Relaxed structures: VWSi4

A uniaxial stress strained VWSi4 along [100]. Positive strain is tensile. Indices refer to the conventional cell of the ordered crystal (Cmmm). On the tetragonal axes of the simpler crystal in which V and W aren't told apart, [100] is of the type <110>. The atoms and the rest of the lattice relaxed, so that the only stress is the imposed one.

VWSi4 (Cmmm), relaxed in r2SCAN (VASP):
{"group": "Cmmm", "cell": {"a": 4.489, "b": 7.78, "c": 4.483}, "sites": [["Si", "4i", 0, 0.3368, 0], ["Si", "4j", 0, 0.1677, 0.5], ["V", "2c", 0, 0.5, 0.5], ["W", "2a", 0, 0, 0]]}

VWSi4 (Cmmm), -1% uniaxial strain along [100], relaxed in r2SCAN (VASP):
{"group": "Cmmm", "cell": {"a": 4.444, "b": 7.795, "c": 4.485}, "sites": [["Si", "4i", 0, 0.3365, 0], ["Si", "4j", 0, 0.1676, 0.5], ["V", "2c", 0, 0.5, 0.5], ["W", "2a", 0, 0, 0]]}

VWSi4 (Cmmm), -1% uniaxial strain along [100], relaxed in PBEsol (VASP):
{"group": "Cmmm", "cell": {"a": 4.433, "b": 7.807, "c": 4.473}, "sites": [["Si", "4i", 0, 0.3365, 0], ["Si", "4j", 0, 0.1676, 0.5], ["V", "2c", 0, 0.5, 0.5], ["W", "2a", 0, 0, 0]]}

VWSi4 (Cmmm), -0.5% uniaxial strain along [100], relaxed in r2SCAN (VASP):
{"group": "Cmmm", "cell": {"a": 4.466, "b": 7.787, "c": 4.484}, "sites": [["Si", "4i", 0, 0.3366, 0], ["Si", "4j", 0, 0.1677, 0.5], ["V", "2c", 0, 0.5, 0.5], ["W", "2a", 0, 0, 0]]}

VWSi4 (Cmmm), -0.5% uniaxial strain along [100], relaxed in PBEsol (VASP):
{"group": "Cmmm", "cell": {"a": 4.455, "b": 7.799, "c": 4.472}, "sites": [["Si", "4i", 0, 0.3366, 0], ["Si", "4j", 0, 0.1677, 0.5], ["V", "2c", 0, 0.5, 0.5], ["W", "2a", 0, 0, 0]]}

VWSi4 (Cmmm), +0.5% uniaxial strain along [100], relaxed in r2SCAN (VASP):
{"group": "Cmmm", "cell": {"a": 4.511, "b": 7.773, "c": 4.482}, "sites": [["Si", "4i", 0, 0.3369, 0], ["Si", "4j", 0, 0.1678, 0.5], ["V", "2c", 0, 0.5, 0.5], ["W", "2a", 0, 0, 0]]}

VWSi4 (Cmmm), +0.5% uniaxial strain along [100], relaxed in PBEsol (VASP):
{"group": "Cmmm", "cell": {"a": 4.5, "b": 7.784, "c": 4.47}, "sites": [["Si", "4i", 0, 0.3368, 0], ["Si", "4j", 0, 0.1679, 0.5], ["V", "2c", 0, 0.5, 0.5], ["W", "2a", 0, 0, 0]]}

VWSi4 (Cmmm), +1% uniaxial strain along [100], relaxed in r2SCAN (VASP):
{"group": "Cmmm", "cell": {"a": 4.534, "b": 7.766, "c": 4.481}, "sites": [["Si", "4i", 0, 0.337, 0], ["Si", "4j", 0, 0.1679, 0.5], ["V", "2c", 0, 0.5, 0.5], ["W", "2a", 0, 0, 0]]}

VWSi4 (Cmmm), +1% uniaxial strain along [100], relaxed in PBEsol (VASP):
{"group": "Cmmm", "cell": {"a": 4.522, "b": 7.777, "c": 4.469}, "sites": [["Si", "4i", 0, 0.3369, 0], ["Si", "4j", 0, 0.168, 0.5], ["V", "2c", 0, 0.5, 0.5], ["W", "2a", 0, 0, 0]]}

VWSi4 (Cmmm), +1% uniaxial strain along [100], other dimensions held, relaxed in r2SCAN (VASP):
{"group": "Cmmm", "cell": {"a": 4.534, "b": 7.78, "c": 4.483}, "sites": [["Si", "4i", 0, 0.337, 0], ["Si", "4j", 0, 0.1678, 0.5], ["V", "2c", 0, 0.5, 0.5], ["W", "2a", 0, 0, 0]]}

VWSi4 (Cmmm), +1% uniaxial strain along [100], other dimensions held, relaxed in PBEsol (VASP):
{"group": "Cmmm", "cell": {"a": 4.522, "b": 7.791, "c": 4.471}, "sites": [["Si", "4i", 0, 0.337, 0], ["Si", "4j", 0, 0.1679, 0.5], ["V", "2c", 0, 0.5, 0.5], ["W", "2a", 0, 0, 0]]}
